Relaxed structures: Sr2CaWO6

In Sr2CaWO6, every Sr atom was replaced by Ba or Pb. Each began in the structure of Sr2CaWO6, and the atoms and the lattice relaxed within its symmetry.

Ba2CaWO6 (Fm-3m), relaxed in PBEsol (VASP):
{"group": "Fm-3m", "cell": {"a": 8.387}, "sites": [["Ba", "8c", 0.25, 0.25, 0.25], ["Ca", "4b", 0, 0, 0.5], ["O", "24e", 0, 0, 0.2299], ["W", "4a", 0, 0, 0]]}

Ba2CaWO6 (Fm-3m), held on the lattice of Sr2CaWO6, relaxed in PBEsol (VASP):
{"group": "Fm-3m", "cell": {"a": 8.248}, "sites": [["Ba", "8c", 0.25, 0.25, 0.25], ["Ca", "4b", 0, 0, 0.5], ["O", "24e", 0, 0, 0.2319], ["W", "4a", 0, 0, 0]]}
